Relaxed structures: C2H4FNO

In C2H4FNO, every O atom was replaced by S, Se or Te. Each began in the structure of C2H4FNO, and the atoms and the lattice relaxed within its symmetry.

C2H4FNO (P-1), relaxed in r2SCAN+D3(BJ) (VASP) (doubtful):
{"group": "P-1", "cell": {"a": 4.963, "b": 5.04, "c": 6.468, "alpha": 102.34, "beta": 100.68, "gamma": 98.39}, "sites": [["C", "2i", 0.3283, 0.7375, 0.654], ["C", "2i", 0.3869, 0.1554, 0.1984], ["F", "2i", 0.2418, 0.453, 0.6358], ["H", "2i", 0.0679, 0.256, 0.0061], ["H", "2i", 0.1773, 0.8478, 0.72], ["H", "2i", 0.331, 0.7679, 0.4922], ["H", "2i", 0.3463, 0.5344, 0.1438], ["N", "2i", 0.2599, 0.3301, 0.11], ["O", "2i", 0.2838, 0.9037, 0.1658]]}

C2H4FNO (P-1), relaxed in rev-vdW-DF2 (VASP):
{"group": "P-1", "cell": {"a": 5.071, "b": 5.072, "c": 6.541, "alpha": 101.43, "beta": 101.26, "gamma": 99.75}, "sites": [["C", "2i", 0.3314, 0.7354, 0.6541], ["C", "2i", 0.3862, 0.1541, 0.1974], ["F", "2i", 0.2448, 0.4485, 0.6332], ["H", "2i", 0.0684, 0.2522, 0.005], ["H", "2i", 0.1815, 0.8396, 0.7193], ["H", "2i", 0.3332, 0.7707, 0.4935], ["H", "2i", 0.3465, 0.5342, 0.1447], ["N", "2i", 0.2606, 0.3275, 0.1093], ["O", "2i", 0.2835, 0.9004, 0.1638]]}

C2H4FNO (P-1), relaxed in LDA (SIESTA):
{"group": "P-1", "cell": {"a": 4.765, "b": 4.921, "c": 6.219, "alpha": 102.57, "beta": 99.35, "gamma": 98.6}, "sites": [["C", "2i", 0.3214, 0.7339, 0.6491], ["C", "2i", 0.385, 0.1517, 0.199], ["F", "2i", 0.2353, 0.4463, 0.6375], ["H", "2i", 0.0442, 0.2421, 0.9924], ["H", "2i", 0.1579, 0.8545, 0.7177], ["H", "2i", 0.3284, 0.764, 0.4745], ["H", "2i", 0.34, 0.5446, 0.1406], ["N", "2i", 0.2508, 0.3263, 0.1041], ["O", "2i", 0.2783, 0.8904, 0.1689]]}

C2H4FNS (P-1), relaxed in r2SCAN+D3(BJ) (VASP) (doubtful):
{"group": "P-1", "cell": {"a": 5.032, "b": 5.821, "c": 7.446, "alpha": 111.63, "beta": 92.24, "gamma": 102.71}, "sites": [["C", "2i", 0.3276, 0.7404, 0.6516], ["C", "2i", 0.3971, 0.1603, 0.2262], ["F", "2i", 0.2139, 0.4839, 0.6244], ["H", "2i", 0.1376, 0.2572, 0.0651], ["H", "2i", 0.1868, 0.8536, 0.7235], ["H", "2i", 0.3442, 0.7501, 0.5087], ["H", "2i", 0.4356, 0.4946, 0.1909], ["N", "2i", 0.3155, 0.3165, 0.1593], ["S", "2i", 0.2171, 0.8653, 0.1875]]}

C2H4FNS (P-1), relaxed in rev-vdW-DF2 (VASP):
{"group": "P-1", "cell": {"a": 5.067, "b": 5.832, "c": 7.47, "alpha": 111.0, "beta": 92.54, "gamma": 102.13}, "sites": [["C", "2i", 0.3308, 0.7442, 0.6539], ["C", "2i", 0.3952, 0.1586, 0.2251], ["F", "2i", 0.2176, 0.4887, 0.6296], ["H", "2i", 0.1339, 0.2548, 0.0615], ["H", "2i", 0.1898, 0.8589, 0.7248], ["H", "2i", 0.3464, 0.7529, 0.5097], ["H", "2i", 0.4295, 0.4925, 0.1865], ["N", "2i", 0.3124, 0.3137, 0.1555], ["S", "2i", 0.2166, 0.8659, 0.1906]]}

C2H4FNS (P-1), relaxed in LDA (SIESTA):
{"group": "P-1", "cell": {"a": 4.803, "b": 5.683, "c": 7.153, "alpha": 111.03, "beta": 92.3, "gamma": 101.06}, "sites": [["C", "2i", 0.3151, 0.7333, 0.6478], ["C", "2i", 0.3985, 0.1623, 0.2272], ["F", "2i", 0.2085, 0.4781, 0.6304], ["H", "2i", 0.1158, 0.2507, 0.0457], ["H", "2i", 0.1595, 0.8572, 0.7204], ["H", "2i", 0.3305, 0.7401, 0.4919], ["H", "2i", 0.4262, 0.5046, 0.1835], ["N", "2i", 0.3051, 0.317, 0.1504], ["S", "2i", 0.2146, 0.8637, 0.1986]]}
